Relaxed structures: HfVSe2Te2

A uniaxial stress strained a sheet of HfVSe2Te2 along a shortest lattice vector. Positive strain is tensile. The atoms and the rest of the lattice relaxed, so that the only stress is the imposed one.

A sheet of HfVSe2Te2, spin-polarized, relaxed in PBE (GPAW):
6
Lattice="3.6967 0 0 0 6.3806 0 0 0 16.4316" pbc="T T F"
Te 1.848 1.099 6.504
Te 0 4.197 6.568
V 1.848 3.168 8.357
Hf 0 0.01 8.47
Se 0 2.243 9.831
Se 1.848 5.234 9.922

A sheet of HfVSe2Te2, -2% uniaxial strain along a shortest lattice vector, spin-polarized, relaxed in PBE (GPAW):
6
Lattice="3.6232 0 0 0 6.4237 0 0 0 16.4316" pbc="T T F"
Te 1.812 1.121 6.492
Te 0 4.241 6.559
V 1.812 3.188 8.353
Hf 0 0.012 8.471
Se 0 2.245 9.844
Se 1.812 5.253 9.932

A sheet of HfVSe2Te2, -1% uniaxial strain along a shortest lattice vector, spin-polarized, relaxed in PBE (GPAW):
6
Lattice="3.6601 0 0 0 6.4022 0 0 0 16.4316" pbc="T T F"
Te 1.83 1.11 6.498
Te 0 4.219 6.564
V 1.83 3.178 8.354
Hf 0 0.011 8.47
Se 0 2.244 9.837
Se 1.83 5.243 9.927

A sheet of HfVSe2Te2, +1% uniaxial strain along a shortest lattice vector, spin-polarized, relaxed in PBE (GPAW):
6
Lattice="3.7341 0 0 0 6.3619 0 0 0 16.4316" pbc="T T F"
Te 1.867 1.089 6.51
Te 0 4.177 6.573
V 1.867 3.16 8.36
Hf 0 0.009 8.469
Se 0 2.243 9.824
Se 1.867 5.227 9.916

A sheet of HfVSe2Te2, +2% uniaxial strain along a shortest lattice vector, spin-polarized, relaxed in PBE (GPAW):
6
Lattice="3.7711 0 0 0 6.345 0 0 0 16.4316" pbc="T T F"
Te 1.886 1.08 6.516
Te 0 4.158 6.578
V 1.886 3.152 8.365
Hf 0 0.007 8.468
Se 0 2.243 9.814
Se 1.886 5.221 9.911

A sheet of HfVSe2Te2, +2% uniaxial strain along a shortest lattice vector, other dimensions held, spin-polarized, relaxed in PBE (GPAW):
6
Lattice="3.7711 0 0 0 6.381 0 0 0 16.4316" pbc="T T F"
Te 1.886 1.09 6.521
Te 0 4.184 6.583
V 1.886 3.17 8.365
Hf 0 0.008 8.468
Se 0 2.253 9.81
Se 1.886 5.248 9.905
